Magnetic moments of LuCo4Sn2 (P42/mnm)

The starting structure is that of LuFe4Ge2 (Pnnm), with Fe replaced by Co, and Ge replaced by Sn.

Method
VASP relaxed the atoms and the lattice in PBE, with PBE PAW potentials (Co, Sn_d, Lu_3), a 520 eV cutoff, Gaussian smearing of 0.1 eV and 4×4×7 k-points along the computed cell's own vectors. The spins are collinear and spin–orbit coupling is left out, so no moment has an orbital part. An atom's moment is the part within a sphere round it, so the atoms' moments needn't add up to the cell's. In a test, such moments on V to Ni lay typically 0.2 to 0.4 μB from measured ordered moments. In a test, a search of spin orders like the one below ended with antiparallel spins for three in four known antiferromagnets, and with parallel ones for seven in eight ferromagnets.

Computing times, on virtual CPUs of a shared Intel Xeon server
Method | k-points | Work | Runs | Total CPU time
PBE (VASP) | 4×4×7 | 1 cell of 14 atoms, relaxed | 7 | 11 h
A total includes any relaxation, mostly from another method's geometry, and further runs for band edges, spin states, other properties or references, whose cells and meshes can differ.

The PBE formation energy is against the pure elements, each relaxed by the same method, and has no fitted corrections. In a test on known compounds, such values lay typically 0.05 eV per atom from measured enthalpies, and over 0.18 in one case of ten. It doesn't show whether the crystal is stable against other compounds.

Results
Property | Method and value
Net spin moment of the 14-atom cell | PBE gives 10.70 μB
Formation energy | PBE gives −0.075 eV/atom
Volume | PBE gives 16.25 Å³ per atom

In PBE the state given has parallel spins, and no gap or one of under 0.1 eV. Its spins started with sizes of 2.5 μB on Co. The crystal was first relaxed from a start with parallel spins, and two other patterns of signs were then tried at that geometry. The first state is the one given. The nearest other had antiparallel spins that cancel, and lay 13 meV per atom of Co above it. An order that wasn't tried may lie lower. The relaxation kept the symmetry of the atoms and their starting spins. Any distortions of under 0.02 Å were then averaged out. The crystal started in the space group Pnnm and ended in P42/mnm.

Structure
The crystal is tetragonal (P42/mnm). Its 14-atom cell in POSCAR format:
LuCo4Sn2
1.0
7.342 0 0
0 7.342 0
0 0 4.2216
Co Sn Lu
8 4 2
Direct
0.879 0.3965 0.5
0.121 0.6035 0.5
0.621 0.8965 0
0.379 0.1035 0
0.6035 0.121 0.5
0.3965 0.879 0.5
0.8965 0.621 0
0.1035 0.379 0
0.2887 0.2887 0.5
0.7113 0.7113 0.5
0.2113 0.7887 0
0.7887 0.2113 0
0.5 0.5 0
0 0 0.5

Spin moments in μB, in the same order of atoms:
PBE: 1.37 1.37 1.37 1.37 1.37 1.37 1.37 1.37 −0.01 −0.01 −0.01 −0.01 −0.02 −0.02